Relaxed structures: C10H6S2

Hydrostatic pressure was applied to C10H6S2. The atoms and the lattice relaxed at each pressure.

C10H6S2 (P-1), at 0.5 GPa, relaxed in HSE06+D3 (VASP):
{"group": "P-1", "cell": {"a": 5.721, "b": 7.603, "c": 9.491, "alpha": 99.24, "beta": 99.65, "gamma": 91.59}, "sites": [["C", "2i", 0.0743, 0.3449, 0.6467], ["C", "2i", 0.0994, 0.516, 0.144], ["C", "2i", 0.1264, 0.4154, 0.8968], ["C", "2i", 0.2207, 0.3356, 0.7725], ["C", "2i", 0.2261, 0.4322, 0.043], ["C", "2i", 0.2738, 0.9052, 0.9744], ["C", "2i", 0.2757, 0.0078, 0.2436], ["C", "2i", 0.372, 0.994, 0.1125], ["C", "2i", 0.4021, 0.9126, 0.8641], ["C", "2i", 0.4211, 0.1062, 0.3578], ["H", "2i", 0.1028, 0.8328, 0.9551], ["H", "2i", 0.1029, 0.2973, 0.538], ["H", "2i", 0.1061, 0.9466, 0.2506], ["H", "2i", 0.3904, 0.2754, 0.7786], ["H", "2i", 0.3932, 0.1362, 0.4685], ["H", "2i", 0.3975, 0.3805, 0.0754], ["S", "2i", 0.183, 0.5515, 0.3303], ["S", "2i", 0.3208, 0.8138, 0.6851]]}

C10H6S2 (P-1), at 0.5 GPa, relaxed in rVV10 (our DFT code):
{"group": "P-1", "cell": {"a": 5.662, "b": 7.442, "c": 9.435, "alpha": 98.31, "beta": 99.98, "gamma": 91.45}, "sites": [["C", "2i", 0.0765, 0.3427, 0.6431], ["C", "2i", 0.1033, 0.5173, 0.1457], ["C", "2i", 0.1296, 0.4152, 0.896], ["C", "2i", 0.2265, 0.3354, 0.7715], ["C", "2i", 0.2331, 0.4335, 0.0443], ["C", "2i", 0.2681, 0.9055, 0.9744], ["C", "2i", 0.2703, 0.0106, 0.2455], ["C", "2i", 0.369, 0.9953, 0.1139], ["C", "2i", 0.3993, 0.9119, 0.8632], ["C", "2i", 0.4182, 0.1099, 0.3614], ["H", "2i", 0.093, 0.8333, 0.955], ["H", "2i", 0.0967, 0.9496, 0.2524], ["H", "2i", 0.1058, 0.2957, 0.5336], ["H", "2i", 0.3905, 0.1406, 0.473], ["H", "2i", 0.4014, 0.2766, 0.7789], ["H", "2i", 0.4096, 0.3829, 0.0777], ["S", "2i", 0.1912, 0.5539, 0.3359], ["S", "2i", 0.3143, 0.8102, 0.6813]]}

C10H6S2 (P-1), at 0.5 GPa, relaxed in r2SCAN+D3(BJ) (our DFT code):
{"group": "P-1", "cell": {"a": 5.668, "b": 7.413, "c": 9.43, "alpha": 98.46, "beta": 100.19, "gamma": 91.61}, "sites": [["C", "2i", 0.076, 0.3432, 0.6452], ["C", "2i", 0.1025, 0.5178, 0.1453], ["C", "2i", 0.1292, 0.4156, 0.897], ["C", "2i", 0.2256, 0.3363, 0.7732], ["C", "2i", 0.232, 0.4345, 0.0448], ["C", "2i", 0.2685, 0.906, 0.9732], ["C", "2i", 0.271, 0.0098, 0.2432], ["C", "2i", 0.3693, 0.995, 0.1126], ["C", "2i", 0.3995, 0.9128, 0.8632], ["C", "2i", 0.419, 0.1083, 0.3592], ["H", "2i", 0.094, 0.8343, 0.9531], ["H", "2i", 0.0981, 0.949, 0.2492], ["H", "2i", 0.105, 0.2962, 0.5363], ["H", "2i", 0.3912, 0.1388, 0.4702], ["H", "2i", 0.3992, 0.2779, 0.7807], ["H", "2i", 0.4074, 0.3846, 0.0785], ["S", "2i", 0.189, 0.5549, 0.3341], ["S", "2i", 0.3155, 0.8125, 0.6821]]}

C10H6S2 (P-1), at 1 GPa, relaxed in HSE06+D3 (VASP):
{"group": "P-1", "cell": {"a": 5.662, "b": 7.469, "c": 9.424, "alpha": 99.23, "beta": 99.67, "gamma": 91.44}, "sites": [["C", "2i", 0.0751, 0.3435, 0.6442], ["C", "2i", 0.1011, 0.5166, 0.1449], ["C", "2i", 0.1281, 0.4148, 0.8959], ["C", "2i", 0.2238, 0.3345, 0.7707], ["C", "2i", 0.2295, 0.4321, 0.043], ["C", "2i", 0.2707, 0.9052, 0.974], ["C", "2i", 0.2732, 0.0088, 0.2451], ["C", "2i", 0.3705, 0.9943, 0.1133], ["C", "2i", 0.4005, 0.9124, 0.8631], ["C", "2i", 0.4208, 0.1076, 0.3602], ["H", "2i", 0.0976, 0.8325, 0.9545], ["H", "2i", 0.1014, 0.9476, 0.2522], ["H", "2i", 0.1041, 0.2959, 0.5346], ["H", "2i", 0.3931, 0.138, 0.4718], ["H", "2i", 0.3959, 0.2742, 0.7766], ["H", "2i", 0.4033, 0.3802, 0.0754], ["S", "2i", 0.1859, 0.5525, 0.3324], ["S", "2i", 0.3176, 0.813, 0.6827]]}

C10H6S2 (P-1), at 1.5 GPa, relaxed in HSE06+D3 (VASP):
{"group": "P-1", "cell": {"a": 5.621, "b": 7.366, "c": 9.361, "alpha": 98.98, "beta": 99.8, "gamma": 91.47}, "sites": [["C", "2i", 0.0764, 0.3425, 0.6426], ["C", "2i", 0.102, 0.5172, 0.1459], ["C", "2i", 0.1297, 0.4146, 0.8957], ["C", "2i", 0.2267, 0.3341, 0.7701], ["C", "2i", 0.232, 0.4327, 0.0439], ["C", "2i", 0.2683, 0.9049, 0.9734], ["C", "2i", 0.2703, 0.0094, 0.2459], ["C", "2i", 0.369, 0.9945, 0.1135], ["C", "2i", 0.3996, 0.9121, 0.8622], ["C", "2i", 0.4195, 0.1086, 0.3618], ["H", "2i", 0.0933, 0.8321, 0.9534], ["H", "2i", 0.0966, 0.9482, 0.2527], ["H", "2i", 0.1057, 0.2947, 0.5325], ["H", "2i", 0.3916, 0.1392, 0.4739], ["H", "2i", 0.4007, 0.2741, 0.7765], ["H", "2i", 0.4079, 0.3814, 0.0769], ["S", "2i", 0.1875, 0.5538, 0.3345], ["S", "2i", 0.316, 0.8121, 0.6808]]}

C10H6S2 (P-1), at 1.5 GPa, relaxed in rVV10 (our DFT code):
{"group": "P-1", "cell": {"a": 5.592, "b": 7.243, "c": 9.34, "alpha": 98.17, "beta": 99.81, "gamma": 91.48}, "sites": [["C", "2i", 0.0775, 0.3405, 0.6398], ["C", "2i", 0.1048, 0.5179, 0.1468], ["C", "2i", 0.1318, 0.4145, 0.8948], ["C", "2i", 0.2303, 0.3338, 0.769], ["C", "2i", 0.2368, 0.4335, 0.0442], ["C", "2i", 0.2639, 0.9055, 0.9744], ["C", "2i", 0.2674, 0.0123, 0.2481], ["C", "2i", 0.3673, 0.9959, 0.1151], ["C", "2i", 0.3968, 0.9115, 0.862], ["C", "2i", 0.4187, 0.1121, 0.3648], ["H", "2i", 0.0857, 0.8333, 0.955], ["H", "2i", 0.0907, 0.9516, 0.2554], ["H", "2i", 0.1072, 0.2929, 0.5292], ["H", "2i", 0.3917, 0.1434, 0.4777], ["H", "2i", 0.408, 0.2748, 0.7758], ["H", "2i", 0.4162, 0.3831, 0.0775], ["S", "2i", 0.1942, 0.5552, 0.3385], ["S", "2i", 0.3093, 0.809, 0.6786]]}

C10H6S2 (P-1), at 1.5 GPa, relaxed in r2SCAN+D3(BJ) (our DFT code):
{"group": "P-1", "cell": {"a": 5.59, "b": 7.208, "c": 9.314, "alpha": 98.23, "beta": 100.03, "gamma": 91.54}, "sites": [["C", "2i", 0.0769, 0.3408, 0.6412], ["C", "2i", 0.1045, 0.5186, 0.1467], ["C", "2i", 0.1316, 0.4148, 0.8956], ["C", "2i", 0.2296, 0.3345, 0.7702], ["C", "2i", 0.2363, 0.4345, 0.0448], ["C", "2i", 0.2643, 0.9059, 0.9732], ["C", "2i", 0.2675, 0.0117, 0.2462], ["C", "2i", 0.3672, 0.9956, 0.114], ["C", "2i", 0.3972, 0.9123, 0.8619], ["C", "2i", 0.4187, 0.111, 0.3632], ["H", "2i", 0.0867, 0.834, 0.9531], ["H", "2i", 0.0915, 0.9511, 0.2527], ["H", "2i", 0.1061, 0.2933, 0.5311], ["H", "2i", 0.3916, 0.1421, 0.4756], ["H", "2i", 0.4064, 0.2759, 0.7772], ["H", "2i", 0.4149, 0.3847, 0.0785], ["S", "2i", 0.1927, 0.5565, 0.3373], ["S", "2i", 0.3111, 0.8109, 0.6791]]}
